PbMn3O7 (P21/m)

The starting structure is that of PbTi3O7 (P21/m), with Ti replaced by Mn.

Method
VASP relaxed the atoms and the lattice in PBE+U, with PBE PAW potentials (O, Mn_pv, Pb_d), a 520 eV cutoff, Gaussian smearing of 0.05 eV, U = 3.9 eV on Mn d and 4×6×2 k-points along the computed cell's own vectors. r2SCAN was run once at that geometry, with no U, from the same starting spins. The spins are collinear and spin–orbit coupling is left out, so no moment has an orbital part. An atom's moment is the part within a sphere round it, so the atoms' moments needn't add up to the cell's. In a test, such moments on V to Ni lay typically 0.2 to 0.4 μB from measured ordered moments. In a test, a search of spin orders like the one below ended with antiparallel spins for three in four known antiferromagnets, and with parallel ones for seven in eight ferromagnets.

Computing times, on virtual CPUs of a shared Intel Xeon server
Method | k-points | Work | Runs | Total CPU time
PBE+U (VASP) | 4×6×2 | 1 cell of 22 atoms, relaxed | 5 | 3.3 h
r2SCAN (VASP) | 4×6×2 | 1 cell of 22 atoms, fixed geometry | 1 | 70 min
A total includes any relaxation, mostly from another method's geometry, and further runs for band edges, spin states, other properties or references, whose cells and meshes can differ.

In a metal, r2SCAN tends to overstate moments. The PBE+U formation energy is against the pure elements, each relaxed by the same method but with no U on Mn. It includes the fitted corrections of Wang et al. (2021) that the Materials Project uses: −0.687 eV for each O and −1.668 eV for each Mn. In a test on known compounds, such values lay typically 0.05 eV per atom from measured enthalpies, and over 0.18 in one case of ten. It doesn't show whether the crystal is stable against other compounds.

Results
Net spin moment of the 22-atom cell: PBE+U gives 18.02 μB, r2SCAN gives 18.00 μB
Formation energy: PBE+U gives −1.716 eV/atom
Volume: PBE+U gives 11.76 Å³ per atom

In PBE+U the state given has parallel spins, and no gap or one of under 0.1 eV. Its spins started with sizes of 5 μB on Mn. The crystal was first relaxed from a start with parallel spins, and two other patterns of signs were then tried at that geometry. The first state is the one given. The nearest other had antiparallel spins that cancel, and lay 50 meV per atom of Mn above it. An order that wasn't tried may lie lower. The relaxation kept the symmetry of the atoms and their starting spins. Any distortions of under 0.02 Å were then averaged out.

Structure
The crystal is monoclinic, P21/m (No. 11), with a = 6.411 Å, b = 3.867 Å, c = 10.539 Å, β = 98.1°. These and the sites are of the conventional cell, and the computed one has 22 atoms.

Element | Site | Position | Spin moment in PBE+U (μB) | Spin moment in r2SCAN (μB)
O | 2e | 0.4769, 3/4, 0.0731 | −0.14 | −0.04
O | 2e | 0.2399, 1/4, 0.6129 | −0.15 | −0.04
O | 2e | 0.6464, 1/4, 0.5199 | −0.15 | −0.06
O | 2e | 0.1686, 1/4, 0.0608 | −0.22 | −0.12
O | 2e | 0.0546, 1/4, 0.3504 | −0.22 | −0.06
O | 2e | 0.4514, 1/4, 0.2869 | −0.09 | 0.02
O | 2e | 0.7615, 1/4, 0.1697 | −0.18 | −0.08
Mn | 2e | 0.4652, 1/4, 0.1026 | 3.29 | 3.01
Mn | 2e | 0.3189, 1/4, 0.4425 | 3.47 | 3.14
Mn | 2e | 0.7494, 1/4, 0.3479 | 3.41 | 3.10
Pb | 2e | 0.0096, 3/4, 0.1544 | −0.10 | −0.06